Relaxed structures: UPtGa

The amount of Si in UPtGa was varied, by putting it in place of one Ga atom in cells of 27 and 18 atoms. In each cell the atoms and the lattice relaxed.

UPtGa (P-62m), spin-polarized, relaxed in r2SCAN (VASP):
{"group": "P-62m", "cell": {"a": 7.094, "c": 4.085}, "sites": [["Ga", "3f", 0, 0.2376, 0], ["Pt", "1b", 0, 0, 0.5], ["Pt", "2c", "1/3", "2/3", 0], ["U", "3g", 0, 0.5709, 0.5]]}

Si substituting for Ga in UPtGa (P-62m), 11.1% Si, spin-polarized, relaxed in PBEsol (our DFT code):
27
Lattice="3.4421 -4.0807 5.9852 -3.4397 4.0807 5.9866 -6.8815 -4.0804 0.0014" pbc="T T T"
Ga -6.06 -4.062 1.439
Pt -3.44 -4.067 1.99
Pt -3.429 -0.011 2.005
U -1.443 -2.039 2.547
U -4.903 -6.121 3.426
U -4.908 -2.042 3.448
Pt -6.847 -4.083 4.019
Ga -2.603 -4.08 4.528
Ga -2.6 -0.019 4.557
Pt -3.514 -6.073 5.987
U -0.535 -6.114 5.986
Si -5.111 -4.084 5.987
Ga 1.782 -4.097 5.986
Pt -3.503 -2.086 5.987
U -0.508 -2.061 5.986
U -7.382 -2.026 5.987
Ga -5.099 0.021 5.987
Pt -3.422 2.04 5.987
Ga -2.602 -4.08 7.445
Ga -2.6 -0.019 7.416
Pt -6.846 -4.083 7.956
U -4.902 -6.121 8.548
U -4.907 -2.042 8.526
U -1.442 -2.039 9.426
Pt -3.438 -4.067 9.983
Pt -3.427 -0.011 9.968
Ga -6.058 -4.062 10.535

Si substituting for Ga in UPtGa (P-62m), 16.7% Si, spin-polarized, relaxed in PBEsol (our DFT code):
{"group": "Amm2", "cell": {"a": 8.16, "b": 11.976, "c": 6.869}, "sites": [["Ga", "2b", 0.5, 0, 0.2418], ["Ga", "4d", 0, 0.1216, 0.8764], ["Ga", "4e", 0.5, 0.1188, 0.8812], ["Pt", "4c", 0.244, 0, 0.0093], ["Pt", "4d", 0, 0.1642, 0.4932], ["Pt", "4e", 0.5, 0.1672, 0.4997], ["Si", "2a", 0, 0, 0.2422], ["U", "4c", 0.2515, 0, 0.5751], ["U", "8f", 0.2498, 0.2133, 0.2116]]}

Si substituting for Ga in UPtGa (P-62m), 16.7% Si, spin-polarized, relaxed in r2SCAN (our DFT code):
{"group": "Amm2", "cell": {"a": 8.167, "b": 12.311, "c": 7.073}, "sites": [["Ga", "2b", 0.5, 0, 0.2389], ["Ga", "4d", 0, 0.1199, 0.877], ["Ga", "4e", 0.5, 0.1165, 0.883], ["Pt", "4c", 0.2431, 0, 0.0116], ["Pt", "4d", 0, 0.163, 0.4917], ["Pt", "4e", 0.5, 0.1662, 0.4995], ["Si", "2a", 0, 0, 0.2384], ["U", "4c", 0.2515, 0, 0.5714], ["U", "8f", 0.25, 0.2139, 0.2136]]}
